Monoclinic IrPt4Ni3Si4 from first principles

This crystal was derived from CoPt4Ni3Si4 (Pm; itself made from Ni2Si by substitution) by replacing Co by Ir.

How was it computed?
The geometry is from r2SCAN (VASP, 500 eV cutoff) under symmetry constraints. Values from the machine-learned potential SevenNet-0 follow a separate relaxation.

Computing times, on virtual CPUs of a shared Intel Xeon server
Method | k-points | One run
r2SCAN (VASP) | 6×9×5 | not given
r2SCAN (GPAW) | 6×9×5 | 16 min on 8 CPUs
TPSS (VASP) | 6×9×5 | not given
SevenNet-0 | n/a | under 1 s on 1 CPU
One run is the wall time to compute the 12-atom cell from scratch, at fixed geometry with those k-points, plus any analysis of its bands, orbitals and charges, which differs between methods.

The properties listed below are for a state with no moment on Ni. The density of states is a broadened average over interpolated bands, and can be 20% or more from the value at the Fermi level itself.

Where are the atoms?
The crystal is monoclinic (Pm). Its primitive cell in extended XYZ format, in Å:
12
Lattice="0 5.9437 -0.0042 3.7051 0 0 0 0.2537 -7.0737" pbc="T T T"
Si 0 1.657 -4.467
Si 1.853 4.66 -2.515
Si 0 4.615 -6.268
Si 1.853 1.533 -0.923
Ir 0 5.736 -1.148
Ni 0 2.384 -6.671
Ni 1.853 3.767 -0.416
Ni 1.853 0.998 -3.078
Pt 0 2.838 -2.292
Pt 1.853 3.234 -4.709
Pt 1.853 0.494 -5.958
Pt 0 5.269 -4.022

What does the calculation predict?
Property | Method and value
Formation energy (eV/atom) | r2SCAN gives −0.612, SevenNet-0 gives −0.640
Volume per atom (Å³) | r2SCAN gives 12.98, SevenNet-0 gives 13.25
Bulk modulus (GPa) | SevenNet-0 gives 204
Density of states within 0.4 eV of E_F (states/eV per atom) | r2SCAN gives 0.24

It has no band gap in r2SCAN, and the states at the Fermi level are mainly Ni d and Pt d.

What is known of its stability?
At 0 K, SevenNet-0 finds no imaginary vibration in a supercell of 48 atoms.